Relaxed structures: ScBiSe3

In ScBiSe3, every Bi atom was replaced by As or Y. Each began in the structure of ScBiSe3, and the atoms and the lattice relaxed within its symmetry.

ScBiSe3 (P21/m), relaxed in r2SCAN50:
{"group": "P2_1/m", "cell": {"a": 6.654, "b": 3.958, "c": 11.452, "beta": 106.83}, "sites": [["Bi", "2e", 0.0316, 0.75, 0.1633], ["Sc", "2e", 0.2547, 0.75, 0.5114], ["Se", "2e", 0.1487, 0.25, 0.6414], ["Se", "2e", 0.2289, 0.75, 0.9515], ["Se", "2e", 0.3367, 0.25, 0.3691]]}

ScAsSe3 (P21/m), relaxed in r2SCAN50:
{"group": "P2_1/m", "cell": {"a": 6.812, "b": 3.795, "c": 9.683, "beta": 102.48}, "sites": [["As", "2e", 0.1264, 0.75, 0.1451], ["Sc", "2e", 0.2697, 0.75, 0.5149], ["Se", "2e", 0.0381, 0.25, 0.3459], ["Se", "2e", 0.2259, 0.25, 0.9969], ["Se", "2e", 0.4795, 0.25, 0.6674]]}

ScYSe3 (P21/m), relaxed in HSE06:
{"group": "P2_1/m", "cell": {"a": 6.732, "b": 3.997, "c": 10.208, "beta": 100.23}, "sites": [["Sc", "2e", 0.2685, 0.75, 0.519], ["Se", "2e", 0.056, 0.25, 0.356], ["Se", "2e", 0.2468, 0.25, 0.9916], ["Se", "2e", 0.4711, 0.25, 0.655], ["Y", "2e", 0.1452, 0.75, 0.1488]]}

ScYSe3 (P21/m), relaxed in r2SCAN50:
{"group": "P2_1/m", "cell": {"a": 6.705, "b": 3.994, "c": 10.107, "beta": 99.61}, "sites": [["Sc", "2e", 0.2679, 0.75, 0.5202], ["Se", "2e", 0.0596, 0.25, 0.3559], ["Se", "2e", 0.2445, 0.25, 0.9847], ["Se", "2e", 0.4697, 0.25, 0.6555], ["Y", "2e", 0.1525, 0.75, 0.1465]]}

ScYSe3 (P21/m), held on the lattice of ScBiSe3, relaxed in HSE06:
{"group": "P2_1/m", "cell": {"a": 6.709, "b": 3.988, "c": 11.104, "beta": 104.64}, "sites": [["Sc", "2e", 0.2675, 0.75, 0.5129], ["Se", "2e", 0.0336, 0.25, 0.357], ["Se", "2e", 0.2532, 0.25, 0.0333], ["Se", "2e", 0.4848, 0.25, 0.6439], ["Y", "2e", 0.1092, 0.75, 0.1572]]}

ScYSe3 (P21/m), held on the lattice of ScBiSe3, relaxed in r2SCAN50:
{"group": "P2_1/m", "cell": {"a": 6.656, "b": 3.957, "c": 11.441, "beta": 106.84}, "sites": [["Sc", "2e", 0.265, 0.75, 0.5108], ["Se", "2e", 0.0236, 0.25, 0.3568], ["Se", "2e", 0.2559, 0.25, 0.0444], ["Se", "2e", 0.4917, 0.25, 0.6397], ["Y", "2e", 0.1021, 0.75, 0.158]]}
